Relaxed structures: MgZnIn4O8

Biaxial strain was applied to MgZnIn4O8 in the (001) plane. Positive strain is tensile. The atoms and the rest of the lattice relaxed, so that the only stress is the imposed one.

MgZnIn4O8 (F-43m), -1% biaxial strain in the (001) plane, relaxed in PBE (VASP):
{"group": "I-4m2", "cell": {"a": 6.337, "c": 9.15}, "sites": [["In", "8i", 0, 0.2508, 0.8744], ["Mg", "2b", 0, 0, 0.5], ["O", "8i", 0, 0.2401, 0.1172], ["O", "8i", 0, 0.2594, 0.6324], ["Zn", "2c", 0, 0.5, 0.25]]}

MgZnIn4O8 (F-43m), -2% biaxial strain in the (001) plane, relaxed in PBE (VASP):
{"group": "I-4m2", "cell": {"a": 6.273, "c": 9.247}, "sites": [["In", "8i", 0, 0.2506, 0.8743], ["Mg", "2b", 0, 0, 0.5], ["O", "8i", 0, 0.2426, 0.1154], ["O", "8i", 0, 0.257, 0.6341], ["Zn", "2c", 0, 0.5, 0.25]]}

MgZnIn4O8 (F-43m), -3% biaxial strain in the (001) plane, relaxed in PBE (VASP):
{"group": "I-4m2", "cell": {"a": 6.209, "c": 9.343}, "sites": [["In", "8i", 0, 0.2505, 0.8742], ["Mg", "2b", 0, 0, 0.5], ["O", "8i", 0, 0.2452, 0.1137], ["O", "8i", 0, 0.2546, 0.6357], ["Zn", "2c", 0, 0.5, 0.25]]}

MgZnIn4O8 (F-43m), -3% biaxial strain in the (001) plane, other dimensions held, relaxed in PBE (VASP):
{"group": "I-4m2", "cell": {"a": 6.209, "c": 9.053}, "sites": [["In", "8i", 0, 0.2506, 0.8744], ["Mg", "2b", 0, 0, 0.5], ["O", "8i", 0, 0.2433, 0.1166], ["O", "8i", 0, 0.256, 0.6328], ["Zn", "2c", 0, 0.5, 0.25]]}
